Orthorhombic LuScMn2Ru2Si4 from first principles

LuScMn2Ru2Si4 was built from ScMnRuSi2 (I-4m2) by replacing 50% of the Sc by Lu in an ordered pattern.

How was it computed?
Structure relaxed by r2SCAN in our DFT code. Relaxed separately: the hybrid HSE06 (our DFT code), PBEsol (our DFT code) and the machine-learned potential PET-OMat-S.

Computing times, on virtual CPUs of a shared AMD EPYC server
Method | k-points | One run
r2SCAN (our DFT code) | 6×7×7 | 3.6 min on 1 CPU
PBEsol (our DFT code) | 6×7×7 | 2.1 min on 1 CPU
MS1 (VASP) | 6×7×7 | not given
r2SCAN (our DFT code, second run) | 6×7×7 | 2.3 min on 1 CPU
HSE06 (our DFT code) | 6×7×7 | 68 s on 16 CPUs
PET-OMat-S | n/a | under 1 s on 1 CPU
PBEsol+DMFT (w2dynamics) | 8×6×8 | not given
One run is the wall time to compute the 10-atom cell from scratch, at fixed geometry with those k-points, plus any analysis of its bands, orbitals and charges, which differs between methods. DMFT's k-points and times are for primitive cells, which can have fewer atoms, and one run covers its bands and all the iterations of its loop.

r2SCAN tends to overstate a metal's moments. The formation energy's elemental references include antiferromagnetic fcc Mn. HSE06 tends to make a metal's bands too wide and its moments too large, so a GGA is often nearer to measurement. The density of states is a broadened average over interpolated bands, and can be 20% or more from the value at the Fermi level itself. Bulk LuScMn2Ru2Si4 was computed with parallel spins. At its relaxed geometry under PBEsol, the lower of two antiparallel starts ends about 40 meV per magnetic atom higher, and no other order was tried. That test may not hold for r2SCAN, which finds much larger moments.

What does the calculation predict?
Property | r2SCAN | HSE06 | PBEsol | PET-OMat-S
Formation energy (eV/atom) | −0.786 | −0.746 | −0.733 | −0.715
Spin moment per atom (μB) | 0.56 | 0.60 | 0.53 | n/a
Volume per atom (Å³) | 15.56 | 15.74 | 15.16 | 15.66
Bulk modulus (GPa) | 152 | n/a | 162 | 147
Density of states within 0.4 eV of E_F (states/eV per atom) | 0.34 | 0.29 | 0.52 | n/a
Shear modulus (GPa) | 82 | n/a | 76 | 68

It has no band gap in r2SCAN. It has none in HSE06 either. Dynamical mean-field theory (PBEsol+DMFT in w2dynamics; U = 6 eV and J = 0.76 eV on Mn d; U = 4.7 eV and J = 0.62 eV on Ru d; no 4f states) describes the paramagnet at 600 K. Such results depend on U and J. The paramagnet is a bad metal, in which d electrons of Mn scatter too strongly to form quasiparticles, so it has no mass enhancement. It has unscreened d moments of up to 2.6 μB.

What is known of its stability?
At 0 K, PBEsol finds no imaginary vibration at the zone centre.

Where are the atoms?
Orthorhombic, C222 (No. 21), with a = 5.525 Å, b = 10.192 Å, c = 5.525 Å
Si 4g (0, 0.3835, 0), 4h (0, 0.1158, 1/2)
Lu 2a (0, 0, 0)
Sc 2c (0, 1/2, 1/2)
Mn 4k (1/4, 1/4, 0.251)
Ru 4k (1/4, 1/4, 0.749)